Relaxed structures: InGaSe2

A second layer was laid on a sheet of InGaSe2, in different stackings. The atoms and the in-plane lattice relaxed, and the threefold axis kept the layers from sliding.

A sheet of InGaSe2, relaxed in PBE+D3(BJ):
4
Lattice="3.8911 0 0 -1.9455 3.3698 0 0 0 18.1091" pbc="T T F"
Se 0 0 6.493
In 1.946 1.123 7.859
Ga 1.946 1.123 10.483
Se 0 0 11.62

A sheet of InGaSe2, two layers, parallel, Se over Ga, relaxed in PBE+D3(BJ):
8
Lattice="3.8938 0 0 -1.9469 3.3721 0 0 0 26.2674" pbc="T T F"
Se 0 2.248 6.489
In 0 0 7.853
Ga 0 0 10.477
Se 0 2.248 11.607
Se 0 0 14.66
In 1.947 1.124 16.02
Ga 1.947 1.124 18.643
Se 0 0 19.777

A sheet of InGaSe2, two layers, turned 180°, Se over Ga, relaxed in PBE+D3(BJ):
8
Lattice="3.8919 0 0 -1.946 3.3705 0 0 0 26.2674" pbc="T T F"
Se 0 2.247 6.467
In 0 0 7.832
Ga 0 0 10.456
Se 0 2.247 11.587
Se 0 0 14.679
In 0 2.247 16.041
Ga 0 2.247 18.665
Se 0 0 19.799

A sheet of InGaSe2, two layers, turned 180°, Se over Se, relaxed in PBE+D3(BJ):
8
Lattice="3.8877 0 0 -1.9438 3.3668 0 0 0 26.9674" pbc="T T F"
Se 0 2.245 6.494
In 0 0 7.862
Ga 0 0 10.485
Se 0 2.245 11.62
Se 0 2.245 15.344
In 1.944 1.122 16.713
Ga 1.944 1.122 19.336
Se 0 2.245 20.473

A sheet of InGaSe2, two layers, turned 180°, Se over a hollow, relaxed in PBE+D3(BJ):
8
Lattice="3.8962 0 0 -1.9481 3.3742 0 0 0 26.2674" pbc="T T F"
Se 0 2.249 6.522
In 0 0 7.885
Ga 0 0 10.509
Se 0 2.249 11.637
Se 1.948 1.125 14.63
In 0 0 15.988
Ga 0 0 18.612
Se 1.948 1.125 19.744
